Relaxed structures: SrZnO2

In SrZnO2, every Sr atom was replaced by Ca or Ba. Each began in the structure of SrZnO2, and the atoms and the lattice relaxed within its symmetry.

SrZnO2 (R-3m), relaxed in LDA+U (VASP):
{"group": "R-3m", "cell": {"a": 3.73, "c": 17.395}, "sites": [["O", "6c", 0, 0, 0.4039], ["Sr", "3a", 0, 0, 0], ["Zn", "3b", 0, 0, 0.5]]}

SrZnO2 (R-3m), relaxed in vdW-DF3-opt1 (Quantum ESPRESSO):
{"group": "R-3m", "cell": {"a": 3.784, "c": 17.804}, "sites": [["O", "6c", 0, 0, 0.402], ["Sr", "3a", 0, 0, 0], ["Zn", "3b", 0, 0, 0.5]]}

SrZnO2 (R-3m), relaxed in LDA (SIESTA):
{"group": "R-3m", "cell": {"a": 3.734, "c": 17.703}, "sites": [["O", "6c", 0, 0, 0.4017], ["Sr", "3a", 0, 0, 0], ["Zn", "3b", 0, 0, 0.5]]}

CaZnO2 (R-3m), relaxed in HSE06 (VASP):
{"group": "R-3m", "cell": {"a": 3.579, "c": 17.612}, "sites": [["Ca", "3a", 0, 0, 0], ["O", "6c", 0, 0, 0.4005], ["Zn", "3b", 0, 0, 0.5]]}

CaZnO2 (R-3m), relaxed in PBEsol (Quantum ESPRESSO):
{"group": "R-3m", "cell": {"a": 3.531, "c": 17.428}, "sites": [["Ca", "3a", 0, 0, 0], ["O", "6c", 0, 0, 0.3998], ["Zn", "3b", 0, 0, 0.5]]}

CaZnO2 (R-3m), relaxed in r2SCAN (VASP):
{"group": "R-3m", "cell": {"a": 3.557, "c": 17.591}, "sites": [["Ca", "3a", 0, 0, 0], ["O", "6c", 0, 0, 0.4004], ["Zn", "3b", 0, 0, 0.5]]}

CaZnO2 (R-3m), relaxed in LDA+U (VASP):
{"group": "R-3m", "cell": {"a": 3.461, "c": 16.998}, "sites": [["Ca", "3a", 0, 0, 0], ["O", "6c", 0, 0, 0.4017], ["Zn", "3b", 0, 0, 0.5]]}

CaZnO2 (R-3m), relaxed in vdW-DF3-opt1 (Quantum ESPRESSO):
{"group": "R-3m", "cell": {"a": 3.526, "c": 17.442}, "sites": [["Ca", "3a", 0, 0, 0], ["O", "6c", 0, 0, 0.3999], ["Zn", "3b", 0, 0, 0.5]]}

CaZnO2 (R-3m), relaxed in LDA (SIESTA):
{"group": "R-3m", "cell": {"a": 3.479, "c": 17.313}, "sites": [["Ca", "3a", 0, 0, 0], ["O", "6c", 0, 0, 0.3994], ["Zn", "3b", 0, 0, 0.5]]}

BaZnO2 (R-3m), relaxed in HSE06 (VASP) (doubtful: two programs disagree under PBEsol):
{"group": "R-3m", "cell": {"a": 4.101, "c": 18.387}, "sites": [["Ba", "3a", 0, 0, 0], ["O", "6c", 0, 0, 0.4046], ["Zn", "3b", 0, 0, 0.5]]}

BaZnO2 (R-3m), relaxed in PBEsol (Quantum ESPRESSO) (doubtful: two programs disagree under PBEsol):
{"group": "R-3m", "cell": {"a": 4.089, "c": 18.152}, "sites": [["Ba", "3a", 0, 0, 0], ["O", "6c", 0, 0, 0.4038], ["Zn", "3b", 0, 0, 0.5]]}

BaZnO2 (R-3m), relaxed in LDA+U (VASP):
{"group": "R-3m", "cell": {"a": 4.007, "c": 17.702}, "sites": [["Ba", "3a", 0, 0, 0], ["O", "6c", 0, 0, 0.4055], ["Zn", "3b", 0, 0, 0.5]]}

BaZnO2 (R-3m), relaxed in vdW-DF3-opt1 (Quantum ESPRESSO):
{"group": "R-3m", "cell": {"a": 4.07, "c": 18.156}, "sites": [["Ba", "3a", 0, 0, 0], ["O", "6c", 0, 0, 0.4039], ["Zn", "3b", 0, 0, 0.5]]}

BaZnO2 (R-3m), relaxed in LDA (SIESTA):
{"group": "R-3m", "cell": {"a": 4.016, "c": 18.054}, "sites": [["Ba", "3a", 0, 0, 0], ["O", "6c", 0, 0, 0.4036], ["Zn", "3b", 0, 0, 0.5]]}

CaZnO2 (R-3m), held on the lattice of SrZnO2, relaxed in HSE06 (VASP):
{"group": "R-3m", "cell": {"a": 3.827, "c": 18.014}, "sites": [["Ca", "3a", 0, 0, 0], ["O", "6c", 0, 0, 0.401], ["Zn", "3b", 0, 0, 0.5]]}

CaZnO2 (R-3m), held on the lattice of SrZnO2, relaxed in PBEsol (Quantum ESPRESSO):
{"group": "R-3m", "cell": {"a": 3.789, "c": 17.784}, "sites": [["Ca", "3a", 0, 0, 0], ["O", "6c", 0, 0, 0.4001], ["Zn", "3b", 0, 0, 0.5]]}

CaZnO2 (R-3m), held on the lattice of SrZnO2, relaxed in r2SCAN (VASP):
{"group": "R-3m", "cell": {"a": 3.816, "c": 17.977}, "sites": [["Ca", "3a", 0, 0, 0], ["O", "6c", 0, 0, 0.4008], ["Zn", "3b", 0, 0, 0.5]]}

CaZnO2 (R-3m), held on the lattice of SrZnO2, relaxed in LDA+U (VASP):
{"group": "R-3m", "cell": {"a": 3.731, "c": 17.395}, "sites": [["Ca", "3a", 0, 0, 0], ["O", "6c", 0, 0, 0.402], ["Zn", "3b", 0, 0, 0.5]]}

CaZnO2 (R-3m), held on the lattice of SrZnO2, relaxed in vdW-DF3-opt1 (Quantum ESPRESSO):
{"group": "R-3m", "cell": {"a": 3.784, "c": 17.805}, "sites": [["Ca", "3a", 0, 0, 0], ["O", "6c", 0, 0, 0.4002], ["Zn", "3b", 0, 0, 0.5]]}

CaZnO2 (R-3m), held on the lattice of SrZnO2, relaxed in LDA (SIESTA):
{"group": "R-3m", "cell": {"a": 3.734, "c": 17.703}, "sites": [["Ca", "3a", 0, 0, 0], ["O", "6c", 0, 0, 0.3997], ["Zn", "3b", 0, 0, 0.5]]}
